Relaxed structures: MoSSe

In a sheet of MoSSe, every Mo atom was replaced by Ta or W. Each began in the structure of MoSSe, and the atoms and the in-plane lattice relaxed within its symmetry.

A sheet of MoSSe, relaxed in SCAN (GPAW):
3
Lattice="3.2374 0 0 -1.6187 2.8037 0 0 0 16.2477" pbc="T T F"
Se 0 1.869 6.524
Mo 1.619 0.935 8.209
S 0 1.869 9.73

A sheet of WSSe, relaxed in SCAN (GPAW):
3
Lattice="3.2289 0 0 -1.6145 2.7963 0 0 0 16.2584" pbc="T T F"
Se 0 1.864 6.525
W 1.614 0.932 8.213
S 0 1.864 9.739
